Relaxed structures: MnFe3

Biaxial strain was applied to MnFe3 in the (001) plane. Positive strain is tensile. The atoms and the rest of the lattice relaxed, so that the only stress is the imposed one.

MnFe3 (Pm-3m), relaxed in PBE (GPAW) (doubtful):
{"group": "Pm-3m", "cell": {"a": 3.473}, "sites": [["Fe", "3c", 0, 0.5, 0.5], ["Mn", "1a", 0, 0, 0]]}

MnFe3 (Pm-3m), +0.5% biaxial strain in the (001) plane, relaxed in PBEsol (VASP) (doubtful):
{"group": "P4/mmm", "cell": {"a": 3.433, "c": 3.396}, "sites": [["Fe", "1c", 0.5, 0.5, 0], ["Fe", "2e", 0, 0.5, 0.5], ["Mn", "1a", 0, 0, 0]]}

MnFe3 (Pm-3m), +0.5% biaxial strain in the (001) plane, relaxed in PBE (GPAW) (doubtful):
{"group": "P4/mmm", "cell": {"a": 3.491, "c": 3.455}, "sites": [["Fe", "1c", 0.5, 0.5, 0], ["Fe", "2e", 0, 0.5, 0.5], ["Mn", "1a", 0, 0, 0]]}

MnFe3 (Pm-3m), +1% biaxial strain in the (001) plane, relaxed in PBEsol (VASP) (doubtful):
{"group": "P4/mmm", "cell": {"a": 3.45, "c": 3.376}, "sites": [["Fe", "1c", 0.5, 0.5, 0], ["Fe", "2e", 0, 0.5, 0.5], ["Mn", "1a", 0, 0, 0]]}

MnFe3 (Pm-3m), +1% biaxial strain in the (001) plane, relaxed in PBE (GPAW) (doubtful):
{"group": "P4/mmm", "cell": {"a": 3.508, "c": 3.437}, "sites": [["Fe", "1c", 0.5, 0.5, 0], ["Fe", "2e", 0, 0.5, 0.5], ["Mn", "1a", 0, 0, 0]]}

MnFe3 (Pm-3m), +1.5% biaxial strain in the (001) plane, relaxed in PBEsol (VASP) (doubtful):
{"group": "P4/mmm", "cell": {"a": 3.467, "c": 3.358}, "sites": [["Fe", "1c", 0.5, 0.5, 0], ["Fe", "2e", 0, 0.5, 0.5], ["Mn", "1a", 0, 0, 0]]}

MnFe3 (Pm-3m), +1.5% biaxial strain in the (001) plane, relaxed in PBE (GPAW) (doubtful):
{"group": "P4/mmm", "cell": {"a": 3.525, "c": 3.419}, "sites": [["Fe", "1c", 0.5, 0.5, 0], ["Fe", "2e", 0, 0.5, 0.5], ["Mn", "1a", 0, 0, 0]]}

MnFe3 (Pm-3m), +1.5% biaxial strain in the (001) plane, other dimensions held, relaxed in PBEsol (VASP) (doubtful):
{"group": "P4/mmm", "cell": {"a": 3.467, "c": 3.416}, "sites": [["Fe", "1c", 0.5, 0.5, 0], ["Fe", "2e", 0, 0.5, 0.5], ["Mn", "1a", 0, 0, 0]]}

MnFe3 (Pm-3m), +1.5% biaxial strain in the (001) plane, other dimensions held, relaxed in PBE (GPAW) (doubtful):
{"group": "P4/mmm", "cell": {"a": 3.525, "c": 3.473}, "sites": [["Fe", "1c", 0.5, 0.5, 0], ["Fe", "2e", 0, 0.5, 0.5], ["Mn", "1a", 0, 0, 0]]}
